Hexagonal NdFe3Ni2Zn from first principles

The starting structure is that of CeNi5Sn (P63/mmc), with Ce replaced by Nd, the Ni on one of its sites replaced by Fe, and Sn replaced by Zn.

VASP relaxed the atoms and the lattice in PBE, with PBE PAW potentials (Fe_pv, Ni_pv, Zn, Nd_3), a 520 eV cutoff, Gaussian smearing of 0.1 eV and 6×6×2 k-points along the computed cell's own vectors. The spins are collinear and spin–orbit coupling is left out, so no moment has an orbital part. An atom's moment is the part within a sphere round it, so the atoms' moments needn't add up to the cell's. In a test, such moments on V to Ni lay typically 0.2 to 0.4 μB from measured ordered moments.

Computing times, on virtual CPUs of a shared server
Method | k-points | Work | Runs | Total CPU time
PBE (VASP) | 6×6×2 | 1 cell of 28 atoms, relaxed | 2 | 4.4 h
A total includes any relaxation, mostly from another method's geometry, and further runs for band edges, spin states, other properties or references, whose cells and meshes can differ.

The 4f electrons of Nd are frozen in the core, as in Nd³⁺, so no computed moment includes theirs. By Hund's rules the free ion has 3.27 μB, from spin and orbit together, and a crystal's field can lower that. The PBE formation energy is against the pure elements, each relaxed by the same method, and has no fitted corrections. In a test on known compounds, such values lay typically 0.05 eV per atom from measured enthalpies, and over 0.18 in one case of ten. It doesn't show whether the crystal is stable against other compounds.

Net spin moment of the 28-atom cell, without the 4f electrons of Nd: PBE gives 29.98 μB
Formation energy: PBE gives −0.101 eV/atom
Volume: PBE gives 14.63 Å³ per atom

In PBE the state given has parallel spins, and no gap or one of under 0.1 eV. Its spins started with sizes of 3 μB on Fe and 1.5 μB on Ni. The crystal was relaxed from a start with parallel spins. No other order was tried, so the true one is left open. The relaxation kept the symmetry of the atoms and their starting spins. Any distortions of under 0.02 Å were then averaged out.

The crystal is hexagonal, P63/mmc (No. 194), with a = 4.892 Å, c = 19.764 Å. These and the sites are of the conventional cell, and the computed one has 28 atoms.

Element | Site | Position | Spin moment in PBE, without the 4f electrons of Nd (μB)
Fe | 12k | 0.3310, 0.1655, 0.1443 | 2.37
Ni | 4f | 2/3, 1/3, 0.0441 | 0.28
Ni | 2d | 2/3, 1/3, 1/4 | 0.60
Ni | 2b | 0, 0, 1/4 | 0.49
Zn | 4f | 1/3, 2/3, 0.0855 | −0.05
Nd | 2c | 1/3, 2/3, 1/4 | −0.19
Nd | 2a | 0, 0, 0 | −0.13